Relaxed structures: Hg2ZnTe3

In Hg2ZnTe3, one Zn atom in 5 was replaced by Al or Cd. All runs used one cell of 30 atoms, in which the atoms and the lattice relaxed.

Hg2ZnTe3 (Cm), relaxed in LDA (our DFT code):
{"group": "Cm", "cell": {"a": 7.706, "b": 13.348, "c": 4.423, "beta": 125.03}, "sites": [["Hg", "4b", 0.498, 0.1636, 0.998], ["Te", "2a", 0.2248, 0, 0.7247], ["Te", "4b", 0.2646, 0.3405, 0.7647], ["Zn", "2a", 0, 0, 0.9999]]}

Hg2ZnTe3 (Cm), relaxed in r2SCAN (our DFT code):
{"group": "Cm", "cell": {"a": 7.861, "b": 13.597, "c": 4.524, "beta": 125.13}, "sites": [["Hg", "4b", 0.499, 0.1631, 0.999], ["Te", "2a", 0.2237, 0, 0.7237], ["Te", "4b", 0.2644, 0.3405, 0.7644], ["Zn", "2a", 0.4996, 0.5, 0.9995]]}

Al substituting for Zn in Hg2ZnTe3 (Cm), 1 in 5, relaxed in LDA (our DFT code):
30
Lattice="6.6512 -3.1659 6.7052 -6.6512 3.1659 6.7052 -8.8683 -6.3317 0" pbc="T T T"
Te -4.452 -1.483 2.133
Hg -6.67 -3.171 2.247
Hg -2.268 -3.195 2.171
Te -0.006 -1.502 2.155
Hg -8.868 -6.317 4.544
Hg -4.391 -6.317 4.476
Hg -4.408 -0.044 4.523
Te -11.095 -4.656 4.567
Te -6.636 -4.668 4.584
Te -2.2 -4.622 4.569
Te -4.429 -8.054 6.705
Zn -11.084 -3.199 6.705
Zn -6.658 -3.174 6.705
Zn -2.209 -3.151 6.705
Zn 2.213 -3.185 6.705
Te -8.88 -1.764 6.705
Te -4.442 -1.761 6.705
Te -13.3 -1.721 6.705
Te 0.013 -1.744 6.705
Al -6.647 3.146 6.705
Te -11.095 -4.656 8.843
Te -6.636 -4.668 8.826
Te -2.2 -4.622 8.842
Hg -8.868 -6.317 8.867
Hg -4.391 -6.317 8.935
Hg -4.408 -0.044 8.888
Hg -6.67 -3.171 11.163
Hg -2.268 -3.195 11.239
Te -4.452 -1.483 11.278
Te -0.006 -1.502 11.255

Al substituting for Zn in Hg2ZnTe3 (Cm), 1 in 5, relaxed in r2SCAN (our DFT code):
30
Lattice="6.7787 -3.2387 6.8402 -6.7787 3.2387 6.8402 -9.0383 -6.4774 0" pbc="T T T"
Hg -2.32 -3.264 2.2
Te -4.542 -1.513 2.173
Te -0.007 -1.519 2.173
Hg -6.804 -3.246 2.3
Hg -9.04 -6.459 4.644
Hg -4.461 -6.458 4.566
Hg -4.492 -0.047 4.621
Te -11.31 -4.76 4.661
Te -6.76 -4.778 4.681
Te -2.237 -4.718 4.659
Te -4.487 -8.255 6.84
Zn -11.308 -3.281 6.84
Zn -6.786 -3.255 6.84
Zn 2.264 -3.265 6.84
Zn -2.248 -3.227 6.84
Te -13.582 -1.776 6.84
Te -9.056 -1.814 6.84
Te -4.527 -1.806 6.84
Te 0.019 -1.788 6.84
Al -6.774 3.213 6.84
Hg -9.04 -6.459 9.036
Te -11.31 -4.76 9.02
Te -6.76 -4.778 8.999
Te -2.237 -4.718 9.021
Hg -4.461 -6.458 9.115
Hg -4.492 -0.047 9.06
Hg -6.804 -3.246 11.381
Hg -2.32 -3.264 11.481
Te -4.542 -1.513 11.507
Te -0.007 -1.519 11.507

Cd substituting for Zn in Hg2ZnTe3 (Cm), 1 in 5, relaxed in LDA (our DFT code):
30
Lattice="6.6747 -3.1651 6.7012 -6.6747 3.1651 6.7012 -8.9002 -6.3314 0" pbc="T T T"
Te -4.418 -1.495 2.135
Hg -2.234 -3.22 2.211
Hg -6.66 -3.131 2.208
Te 0.004 -1.574 2.247
Hg -4.49 -6.328 4.482
Hg -4.416 -0.028 4.502
Hg -0.001 -0.003 4.538
Te -11.12 -4.653 4.572
Te -2.248 -4.682 4.581
Te -6.695 -4.637 4.554
Cd -2.225 -9.473 6.701
Te -4.585 -8.002 6.701
Zn -11.074 -3.157 6.701
Zn -6.654 -3.17 6.701
Zn -2.246 -3.172 6.701
Zn 2.177 -3.173 6.701
Te -0.033 -1.757 6.701
Te -13.223 -1.662 6.701
Te -8.863 -1.746 6.701
Te -4.447 -1.74 6.701
Te -11.12 -4.653 8.83
Te -2.248 -4.682 8.822
Te -6.695 -4.637 8.849
Hg -4.49 -6.328 8.921
Hg -4.416 -0.028 8.901
Hg -0.001 -0.003 8.865
Hg -2.234 -3.22 11.191
Hg -6.66 -3.131 11.194
Te 0.004 -1.574 11.156
Te -4.418 -1.495 11.268

Cd substituting for Zn in Hg2ZnTe3 (Cm), 1 in 5, relaxed in r2SCAN (our DFT code):
30
Lattice="6.8266 -3.2241 6.8323 -6.8266 3.2241 6.8323 -9.1024 -6.4488 0" pbc="T T T"
Hg -6.808 -3.178 2.244
Te -4.516 -1.522 2.176
Hg -2.285 -3.278 2.25
Te 0.004 -1.607 2.294
Hg -4.598 -6.439 4.573
Te -6.849 -4.723 4.642
Hg -4.516 -0.022 4.596
Hg -0.001 -0.001 4.635
Te -2.3 -4.773 4.671
Te -11.371 -4.741 4.663
Cd -2.275 -9.648 6.832
Te -4.694 -8.153 6.832
Zn -11.323 -3.217 6.832
Zn -6.805 -3.232 6.832
Zn -2.3 -3.237 6.832
Zn 2.226 -3.232 6.832
Te -9.063 -1.784 6.832
Te -4.548 -1.78 6.832
Te -0.036 -1.799 6.832
Te -13.517 -1.696 6.832
Te -2.3 -4.773 8.994
Te -11.371 -4.741 9.002
Te -6.849 -4.723 9.023
Hg -0.001 -0.001 9.03
Hg -4.598 -6.439 9.092
Hg -4.516 -0.022 9.069
Hg -2.285 -3.278 11.415
Hg -6.808 -3.178 11.421
Te 0.004 -1.607 11.371
Te -4.516 -1.522 11.489

Cd substituting for Zn in Hg2ZnTe3 (Cm), 1 in 5, relaxed in PBE (CP2K):
30
Lattice="6.9326 -3.2877 6.9534 -6.9326 3.2877 6.9534 -9.2457 -6.5799 0" pbc="T T T"
Te -4.587 -1.552 2.208
Hg -2.321 -3.351 2.288
Hg -6.916 -3.247 2.276
Te 0.002 -1.64 2.334
Hg -4.659 -6.569 4.658
Te -11.552 -4.837 4.741
Te -6.954 -4.821 4.717
Hg -4.588 -0.029 4.669
Hg -0.001 0 4.709
Te -2.334 -4.857 4.759
Cd -2.31 -9.856 6.953
Te -4.76 -8.315 6.953
Zn -11.5 -3.294 6.953
Zn -6.914 -3.322 6.953
Zn -2.347 -3.274 6.953
Zn 2.26 -3.285 6.953
Te -9.206 -1.828 6.953
Te -4.632 -1.808 6.953
Te -0.036 -1.82 6.953
Te -13.732 -1.737 6.953
Te -2.334 -4.857 9.148
Hg -4.659 -6.569 9.249
Te -11.552 -4.837 9.165
Te -6.954 -4.821 9.19
Hg -4.588 -0.029 9.238
Hg -0.001 0 9.198
Hg -2.321 -3.351 11.619
Hg -6.916 -3.247 11.631
Te 0.002 -1.64 11.573
Te -4.587 -1.552 11.699
